Sr2PdPtSb2 (Pc)

Sr2PdPtSb2 was modelled from SrPtAs (I41md) by replacing 50% of the Pt by Pd in an ordered pattern, then replacing As by Sb.

We optimised the atoms and lattice with plane-wave r2SCAN in our DFT code, keeping the symmetry. For comparison we relaxed it with PBEsol (our DFT code), the machine-learned potential MACE-MPA-0 and SOGGA (VASP).

Computing times, on virtual CPUs of a shared AMD EPYC server
Method | k-points | One run
r2SCAN (our DFT code) | 5×5×4 | 3.4 min on 1 CPU
PBEsol (our DFT code) | 5×5×4 | 2.1 min on 1 CPU
SOGGA (VASP) | 5×5×4 | not given
r2SCAN+D3(BJ)-ATM (our DFT code) | 5×5×4 | 2 min on 1 CPU
MACE-MPA-0 | n/a | under 1 s on 1 CPU
One run is the wall time to compute the 12-atom cell from scratch, at fixed geometry with those k-points, plus any analysis of its bands, orbitals and charges, which differs between methods.

SOGGA is a GGA for solids, which keeps the gradient expansion to second order. The density of states is a broadened average over interpolated bands, and can be 20% or more from the value at the Fermi level itself.

The crystal is monoclinic (Pc). Its primitive cell in extended XYZ format, in Å:
12
Lattice="-4.5152 4.5152 0 -4.5129 -4.5129 0.0006 2.2562 2.2562 7.9306" pbc="T T T"
Sb -2.258 2.255 1.297
Sb -2.258 -2.252 1.304
Sb -2.254 4.513 5.269
Sb -2.26 0 5.263
Sr 2.249 2.254 7.917
Sr -2.251 2.26 7.92
Sr -4.517 2.25 3.952
Sr -4.511 -2.249 3.955
Pd -0.003 0.005 6.609
Pd -6.766 -0.002 2.644
Pt -4.51 -0.004 6.613
Pt -2.262 0.005 2.647

Property | r2SCAN | PBEsol | MACE-MPA-0 | SOGGA
Formation energy (eV/atom) | −1.056 | −0.922 | −0.936 | −0.883
Volume per atom (Å³) | 26.93 | 26.19 | 27.63 | 25.93
Bulk modulus (GPa) | n/a | 70 | 58 | n/a
Density of states within 0.4 eV of E_F (states/eV per atom) | 0.41 | 0.43 | n/a | 0.42
Shear modulus (GPa) | n/a | 26 | 23 | n/a
Debye temperature from elasticity (K) | n/a | 210 | 198 | n/a
Highest phonon at Γ (cm⁻¹) | 193 | 202 | 171 | n/a

It has no band gap in r2SCAN.

At 0 K, r2SCAN finds no imaginary vibration at the zone centre.